Relaxed structures: Al8P5Sb3

One point defect at a time was put into Al8P5Sb3: P vacancy (site 1 of 4); Sb vacancy (site 1 of 2); P interstitial. The perfect cell has 32 atoms. Its lattice was held, and the atoms relaxed.

Al8P5Sb3 (Amm2), relaxed in r2SCAN:
{"group": "Amm2", "cell": {"a": 4.058, "b": 8.127, "c": 22.865}, "sites": [["Al", "2b", 0.5, 0, 0.2551], ["Al", "2b", 0.5, 0, 0.5012], ["Al", "2b", 0.5, 0, 0.7488], ["Al", "2b", 0.5, 0, 0.9881], ["Al", "4d", 0, 0.2323, 0.866], ["Al", "4d", 0, 0.244, 0.1377], ["P", "2a", 0, 0, 0.198], ["P", "2a", 0, 0, 0.6918], ["P", "2a", 0, 0, 0.9297], ["P", "4e", 0.5, 0.2423, 0.8088], ["Sb", "2a", 0, 0, 0.4304], ["Sb", "4e", 0.5, 0.2391, 0.0659]]}

A neutral P vacancy (site 1 of 4) in Al8P5Sb3 (Amm2), 32-atom cell, spin-polarized, relaxed in r2SCAN:
{"group": "Imm2", "cell": {"a": 8.115, "b": 8.127, "c": 22.865}, "sites": [["Al", "4c", 0.2376, 0, 0.2387], ["Al", "4c", 0.2444, 0, 0.7493], ["Al", "4c", 0.2466, 0, 0.5068], ["Al", "4c", 0.248, 0, 0.9988], ["Al", "4d", 0, 0.2343, 0.1152], ["Al", "4d", 0, 0.2453, 0.3878], ["Al", "4d", 0, 0.2584, 0.8881], ["Al", "4d", 0, 0.3031, 0.6181], ["P", "2a", 0, 0, 0.1779], ["P", "2a", 0, 0, 0.4476], ["P", "2a", 0, 0, 0.9408], ["P", "2b", 0, 0.5, 0.4424], ["P", "2b", 0, 0.5, 0.9499], ["P", "8e", 0.2485, 0.2604, 0.5596], ["Sb", "2a", 0, 0, 0.676], ["Sb", "2b", 0, 0.5, 0.1807], ["Sb", "8e", 0.2491, 0.2593, 0.8153]]}

A neutral P vacancy (site 1 of 4) in Al8P5Sb3 (Amm2), 32-atom cell, spin-polarized, relaxed in PBEsol (doubtful):
{"group": "Imm2", "cell": {"a": 8.101, "b": 8.112, "c": 22.776}, "sites": [["Al", "4c", 0.2384, 0.5, 0.2287], ["Al", "4c", 0.2441, 0, 0.008], ["Al", "4c", 0.2476, 0.5, 0.9984], ["Al", "4c", 0.2491, 0.5, 0.753], ["Al", "4d", 0, 0.2306, 0.6158], ["Al", "4d", 0, 0.2404, 0.8854], ["Al", "4d", 0, 0.2587, 0.3883], ["Al", "4d", 0, 0.2894, 0.1228], ["P", "2a", 0, 0, 0.4417], ["P", "2a", 0, 0, 0.6792], ["P", "2a", 0, 0, 0.9477], ["P", "2b", 0, 0.5, 0.4519], ["P", "2b", 0, 0.5, 0.939], ["P", "8e", 0.2443, 0.2619, 0.061], ["Sb", "2a", 0, 0, 0.1819], ["Sb", "2b", 0, 0.5, 0.6804], ["Sb", "8e", 0.2465, 0.2699, 0.3135]]}

A neutral Sb vacancy (site 1 of 2) in Al8P5Sb3 (Amm2), 32-atom cell, spin-polarized, relaxed in r2SCAN:
31
Lattice="8.1155 0 0 0 -8.1269 0 -4.0577 -4.0634 -11.4327" pbc="T T T"
Al 4.058 -4.034 -11.159
Al 0 -12.034 -11.144
Sb -1.932 -8.196 -9.951
Sb 1.932 -8.196 -9.951
P -2.028 -4.047 -9.812
P 2.028 -4.047 -9.812
Al -2.028 -10.28 -8.351
Al 2.028 -10.28 -8.351
Al -1.987 -5.996 -8.435
Al 1.987 -5.996 -8.435
P 4.058 -10.192 -7.057
P 4.058 -6.064 -7.139
P 0 -6.029 -7.051
P 0 -10.18 -6.998
Al 4.058 -8.104 -5.825
Al 0 -8.07 -5.737
Al 0 -4.059 -5.663
Al 4.058 -4.065 -5.743
P 2.081 -8.06 -4.45
P 6.035 -8.06 -4.45
P 2.062 -4.02 -4.383
P 6.053 -4.02 -4.383
Al 2.241 -6.043 -3.092
Al 5.875 -6.043 -3.092
Al 2.086 -1.947 -3.105
Al 6.03 -1.947 -3.105
Sb 0 -6.146 -1.534
Sb 0 -1.925 -1.513
Sb 4.058 -2.053 -1.386
Al 4.058 -4.673 -0.299
Al 0 -4.048 -0.009

A neutral Sb vacancy (site 1 of 2) in Al8P5Sb3 (Amm2), 32-atom cell, spin-polarized, relaxed in PBEsol:
31
Lattice="8.1013 0 0 0 -8.1122 0 -4.0507 -4.0561 -11.3881" pbc="T T T"
Al 4.051 -8.07 -11.382
Al 0 -11.983 -11.129
Al 4.051 -4.023 -11.098
Sb -1.884 -8.198 -9.951
Sb 1.884 -8.198 -9.951
P -2.015 -4.037 -9.774
P 2.015 -4.037 -9.774
Al -1.968 -5.999 -8.422
Al 1.968 -5.999 -8.422
Al -2.021 -10.256 -8.315
Al 2.021 -10.256 -8.315
P 4.051 -6.061 -7.143
P 4.051 -10.165 -7.027
P 0 -10.148 -6.952
P 0 -6.018 -7.018
Al 4.051 -8.077 -5.803
Al 0 -8.043 -5.687
Al 4.051 -4.066 -5.735
Al 0 -4.049 -5.632
P 2.09 -8.023 -4.41
P 6.012 -8.023 -4.41
P 2.065 -4.004 -4.363
P 6.036 -4.004 -4.363
Al 2.106 -1.934 -3.082
Al 5.995 -1.934 -3.082
Al 2.234 -6.007 -3.049
Al 5.868 -6.007 -3.049
Sb 0 -6.12 -1.507
Sb 0 -1.901 -1.516
Sb 4.051 -2.098 -1.335
Al 4.051 -4.829 -0.398

A neutral P interstitial in Al8P5Sb3 (Amm2), 32-atom cell, relaxed in r2SCAN:
33
Lattice="8.1155 0 0 0 -8.1269 0 -4.0577 -4.0634 -11.4327" pbc="T T T"
Al 0.013 -8.127 -11.2
Al 4.128 -4.063 -11.111
Al -0.065 -4.063 -10.633
Sb -2.11 -8.127 -9.771
Sb 2.121 -8.127 -9.752
P 2.106 -4.063 -9.703
P -2.142 -4.063 -9.53
Al 2.072 -10.286 -8.274
Al 2.072 -5.968 -8.274
Al -2.076 -10.243 -8.218
Al -2.076 -6.011 -8.218
P 0.013 -10.17 -7.063
P 0.013 -6.084 -7.063
P 4.045 -10.188 -6.926
P 4.045 -6.065 -6.926
Al 0.033 -8.127 -5.786
Al 0.014 -4.063 -5.809
Al 4.045 -8.127 -5.702
Al 4.063 -4.063 -5.622
P 6.121 -8.127 -4.486
P 1.953 -4.063 -4.488
P 6.188 -4.063 -4.476
P 2.023 -8.127 -4.447
Al 2.017 -6.066 -3.191
Al 6.254 -6.099 -3.223
Al 2.017 -2.061 -3.191
Al 6.254 -2.028 -3.223
Sb 4.164 -5.771 -1.74
Sb 4.164 -2.356 -1.74
Sb 0.065 -6.198 -1.462
Sb 0.065 -1.929 -1.462
P 3.332 -8.127 -1.323
Al -0.006 -4.063 -0.044

A neutral P interstitial in Al8P5Sb3 (Amm2), 32-atom cell, relaxed in PBEsol:
33
Lattice="8.1013 0 0 0 -8.1122 0 -4.0507 -4.0561 -11.3881" pbc="T T T"
Al -0.004 -8.112 -11.099
Al 4.129 -4.056 -11.056
Al -0.079 -4.056 -10.663
Sb -2.153 -8.112 -9.719
Sb 2.13 -8.112 -9.694
P 2.09 -4.056 -9.702
P -2.128 -4.056 -9.5
Al 2.066 -10.285 -8.247
Al -2.075 -10.23 -8.178
Al -2.075 -5.994 -8.178
Al 2.066 -5.939 -8.247
P 0.014 -10.153 -7.036
P 0.014 -6.071 -7.036
P 4.032 -10.184 -6.893
P 4.032 -6.04 -6.893
Al 0.037 -8.112 -5.769
Al 0.015 -4.056 -5.782
Al 4.03 -8.112 -5.699
Al 4.056 -4.056 -5.573
P 6.103 -8.112 -4.487
P 1.95 -4.056 -4.451
P 2.025 -8.112 -4.431
P 6.178 -4.056 -4.442
Al 2.049 -6.062 -3.169
Al 6.257 -6.101 -3.215
Al 2.049 -2.05 -3.169
Al 6.257 -2.011 -3.215
Sb 4.189 -5.766 -1.693
Sb 4.189 -2.347 -1.693
Sb 0.085 -6.204 -1.463
Sb 0.085 -1.909 -1.463
P 3.229 -8.112 -1.391
Al 8.072 -4.056 -0.072
